Orthorhombic Hf2VRu3Si3 from first principles

Hf2VRu3Si3 was built from Zr2VRu3Si3 (Amm2; itself made from ZrRuSi by substitution) by replacing Zr by Hf.

The geometry is from PBEsol (Quantum ESPRESSO, 50 Ry cutoff) under symmetry constraints. Single-point runs followed with SCAN (VASP). Values from the machine-learned potential SevenNet-0 follow a separate relaxation.

Computing times, on virtual CPUs of a shared server
Method | k-points | One run
PBEsol (Quantum ESPRESSO) | 9×6×6 | 4.7 min on 16 CPUs
SCAN (VASP) | 9×6×6 | not given
SevenNet-0 | n/a | under 1 s on 1 CPU
One run is the wall time to compute the 9-atom cell from scratch, at fixed geometry with those k-points, plus any analysis of its bands, orbitals and charges, which differs between methods.

A machine-learned potential finds that this structure, once disturbed, distorts and gains at least 14 meV per atom. The density of states is a broadened average over interpolated bands, and can be 20% or more from the value at the Fermi level itself. The spins were started parallel, and another order may lie lower.

The crystal is orthorhombic (Amm2). Its primitive cell in extended XYZ format, in Å:
9
Lattice="3.6064 0 0 0 5.5304 3.2991 0 -5.5304 3.2991" pbc="T T T"
Si 1.803 0 6.457
Si 0 -1.731 3.357
Si 0 1.731 3.357
V 1.803 0 3.837
Hf 1.803 2.262 1.402
Hf 1.803 -2.262 1.402
Ru 0 -4.138 2.49
Ru 0 4.138 2.49
Ru 0 0 1.6

Property | Method and value
Formation energy (eV/atom) | PBEsol gives −0.813, SevenNet-0 gives −0.830
Spin moment per atom (μB) | PBEsol gives 0.10, SCAN gives 0.16
Volume per atom (Å³) | PBEsol gives 14.62, SevenNet-0 gives 15.08
Bulk modulus (GPa) | SevenNet-0 gives 199
Density of states at E_F (states/eV per atom) | PBEsol gives 0.64, SCAN gives 0.45

It has no band gap in PBEsol, and the states at the Fermi level are mainly V d and Ru d.

At 0 K, SevenNet-0 finds it unstable, with imaginary vibration in a supercell of 72 atoms (down to 46i cm⁻¹).